Relaxed structures: SrCuO2

In SrCuO2, one Sr atom in 8 was replaced by Gd or Er. All runs used one cell of 32 atoms, in which the atoms and the lattice relaxed.

Gd substituting for Sr in SrCuO2 (Cmcm), 1 in 8, spin-polarized, relaxed in PBEsol:
32
Lattice="0 0 7.8607 7.0728 -0.0007 -3.9304 1.7675 7.9711 -3.9304" pbc="T T T"
Sr 7.106 2.636 -4.913
O 7.051 5.071 -4.913
Cu 7.014 6.973 -4.913
Sr 1.769 5.331 -2.953
Cu 5.213 0.992 -2.943
Sr 5.305 5.31 -2.945
O 3.553 7.084 -2.94
O 7.058 7.09 -2.943
O 5.179 2.877 -2.82
O 1.927 0.919 -0.983
O 5.144 0.912 -0.983
Sr 7.045 2.633 -0.983
Gd 3.532 2.691 -0.983
O 3.533 4.982 -0.983
O 7.099 5.075 -0.983
Cu 3.535 6.948 -0.983
Cu 7.08 6.982 -0.983
O 1.889 2.881 0.862
O 5.179 2.877 0.854
Cu 1.858 0.991 0.984
Cu 5.213 0.992 0.977
Sr 1.769 5.331 0.988
Sr 5.305 5.31 0.98
O 3.553 7.084 0.975
O 7.058 7.09 0.978
O 1.756 0.898 2.948
O 5.314 0.915 2.948
Sr 3.533 2.69 2.948
O 3.535 5.103 2.948
Cu 3.591 6.987 2.948
Cu 1.858 0.991 4.912
O 1.889 2.881 5.034
